Crystal record: Na4LiBr5 (I4/mmm)

This crystal was derived from Na4LiF5 (I4/mmm; itself made from NaF by substitution) by replacing F by Br.

How was it computed?
Structure relaxed by PBE in our DFT code. Also run on that structure: the hybrid HSE06+D3(BJ) (our DFT code). Relaxed separately: the machine-learned potential PET-MAD-S 1.6.

The formation energy's elemental references include the Br2 molecule.

Where are the atoms?
The crystal is tetragonal (I4/mmm). Its primitive cell in POSCAR format:
Na4LiBr5
1.0
0 -4.2181 0
-4.2181 0 0
2.1091 -2.1091 -14.7846
Li Br Na
1 5 4
Direct
0 0 0
0.5 0.5 0
0.9053 0.0947 0.1893
0.301 0.699 0.3981
0.699 0.301 0.6019
0.0947 0.9053 0.8107
0.5975 0.4025 0.8051
0.4025 0.5975 0.1949
0.802 0.198 0.396
0.198 0.802 0.604

What is known of its stability?
At 0 K, PBE finds it unstable, with imaginary vibration at the zone centre (down to 102i cm⁻¹), though local-orbital PBEsol in the program SIESTA finds no imaginary vibration at the zone centre.

What does the calculation predict?
Property | Method and value
Band gap (eV) | PBE gives 4.07, HSE06+D3(BJ) gives 5.26
Formation energy (eV/atom) | PBE gives −1.629, PET-MAD-S 1.6 gives −1.881
Volume per atom (Å³) | PBE gives 26.31, PET-MAD-S 1.6 gives 25.30
Bulk modulus (GPa) | PBE gives 20, PET-MAD-S 1.6 gives 23
Harmonic-mean electron mass (m_e) | PBE gives 0.334

In PBE the gap is direct; the valence edge is mainly Br p; the conduction edge is mainly Na s and Br s.

Computing times, on virtual CPUs of a shared Intel Xeon (Granite Rapids) server
Method | k-points | One run
PBE (our DFT code) | 6×6×6 | 43 s on 1 CPU
r2SCAN (our DFT code) | 6×6×6 | 28 s on 1 CPU
HSE06+D3(BJ) (our DFT code) | 4×4×4 | 3.7 min on 2 CPUs
PET-MAD-S 1.6 | n/a | under 1 s on 1 CPU
One run is the wall time to compute the 10-atom cell from scratch, at fixed geometry with those k-points, plus any analysis of its bands, orbitals and charges, which differs between methods.